CoCuAu4Sn8 (P-1)

CoCuAu4Sn8 was built from NiAu2Sn4 (C2/m) by replacing Ni by Co, then replacing 50% of the Co by Cu in an ordered pattern.

r2SCAN: meta-GGA DFT (VASP), gave the structure
PBEsol: plane-wave DFT (Quantum ESPRESSO), relaxed for itself
SevenNet-0: machine-learned potential, relaxed for itself

Computing times, on virtual CPUs of a shared Intel Xeon server
Method | k-points | One run
r2SCAN (VASP) | 5×5×5 | not given
r2SCAN (GPAW) | 5×5×5 | 13 min on 8 CPUs
PBEsol (Quantum ESPRESSO) | 5×5×5 | not given
SevenNet-0 | n/a | under 1 s on 1 CPU
One run is the wall time to compute the 14-atom cell from scratch, at fixed geometry with those k-points, plus any analysis of its bands, orbitals and charges, which differs between methods.

The properties listed below are for a state with no moment on Co. The density of states is a broadened average over interpolated bands, and can be 20% or more from the value at the Fermi level itself. The k-mesh alone changes the proportions of a cell here by 1.3%, so axial ratios and single lattice constants are uncertain by about that much.

{"space_group": "P-1 (No. 2)", "abc_angstrom": [6.717, 6.783, 8.01], "angles": [106.47, 105.68, 106.94], "sites": [["Cu", "1a", 0, 0, 0], ["Co", "1h", 0.5, 0.5, 0.5], ["Sn", "2i", 0.4377, 0.228, 0.6723], ["Sn", "2i", 0.0783, 0.2852, 0.8289], ["Sn", "2i", 0.4538, 0.229, 0.1777], ["Sn", "2i", 0.0681, 0.2908, 0.3408], ["Au", "2i", 0.2468, 0.7474, 0.004], ["Au", "2i", 0.7547, 0.2374, 0.5047]]}

Property | Method and value
Formation energy (eV/atom) | r2SCAN gives −0.073, PBEsol gives −0.161, SevenNet-0 gives −0.152
Volume per atom (Å³) | r2SCAN gives 22.07, PBEsol gives 21.56, SevenNet-0 gives 22.83
Bulk modulus (GPa) | SevenNet-0 gives 65
Density of states within 0.4 eV of E_F (states/eV per atom) | r2SCAN gives 0.40, PBEsol gives 0.42

It has no band gap in r2SCAN.

At 0 K, SevenNet-0 finds no imaginary vibration in a supercell of 56 atoms.